Crystal record: C6H8FNTe2 (P41)

This crystal was modelled from C6H8FNO2 (P41) by replacing O by Te.

We optimised the atoms and lattice with plane-wave HSE06+D3 in VASP, keeping the symmetry. For comparison we relaxed it with r2SCAN+D3(BJ) (our DFT code).

Computing times, on virtual CPUs of a shared AMD EPYC server
Method | k-points | One run
HSE06+D3 (VASP) | 3×3×2 | not given
r2SCAN+D3(BJ) (our DFT code) | 3×3×2 | 2.8 min on 2 CPUs
r2SCAN+D3(BJ)-ATM (our DFT code) | 3×3×2 | 95 s on 2 CPUs
HSEsol (our DFT code) | 2×2×1 | 52 s on 2 CPUs
One run is the wall time to compute the 72-atom cell from scratch, at fixed geometry with those k-points, plus any analysis of its bands, orbitals and charges, which differs between methods. Semilocal runs correct the energies, forces and stresses of HSE06+D3 (VASP) for a coarse k-mesh, and a single run's time leaves them out.

An atom moved by 1.2 Å as the cell relaxed, so its bonds may not be those that it was built with. Spin-orbit coupling is left out of the properties listed below, though the crystal holds Te. The formation energy's elemental references include diamond-cubic C. HSE06+D3 (VASP): In tests on layered crystals, this functional mostly had a layer's own lattice within 1%, but put the layers 2 to 3% too far apart. The HSE06+D3 k-mesh is coarse, which can put its gap about 0.05 eV off.

Property | Method and value
Band gap (eV) | HSE06+D3 gives 2.67, r2SCAN+D3(BJ) gives 1.83
Formation energy (eV/atom) | r2SCAN+D3(BJ) gives −0.030
Volume per atom (Å³) | HSE06+D3 gives 12.06, r2SCAN+D3(BJ) gives 11.55
Harmonic-mean hole mass (m_e) | r2SCAN+D3(BJ) gives 2.08

In HSE06+D3 the gap is direct. The machine-learned potential SevenNet-0+D3(BJ) has no result, as it relaxes the crystal to another structure.

At 0 K, rVV10 in our DFT code finds a vibration that is very soft or unstable.

Tetragonal, P41 (No. 76), with a = 7.265 Å, c = 16.451 Å
H 4a (0.196, 0.054, 0.5903), 4a (0.705, 0.183, 0.0014), 4a (0.699, 0.396, 0.2418), 4a (0.215, 0.228, 0.1051), 4a (0.045, 0.169, 0.4232), 4a (0.346, 0.242, 0.3856), 4a (0.248, 0.211, 0.2869), 4a (0.095, 0.497, 0.6507)
C 4a (0.345, 0.053, 0.5818), 4a (0.597, 0.086, 0.0179), 4a (0.407, 0.160, 0.0130), 4a (0.254, 0.106, 0.0697), 4a (0.051, 0.282, 0.3792), 4a (0.243, 0.292, 0.3426)
N 4a (0.027, 0.527, 0.7031)
Te 4a (0.528, 0.018, 0.1955), 4a (0.329, 0.565, 0.3089)
F 4a (0.096, 0.066, 0.0210)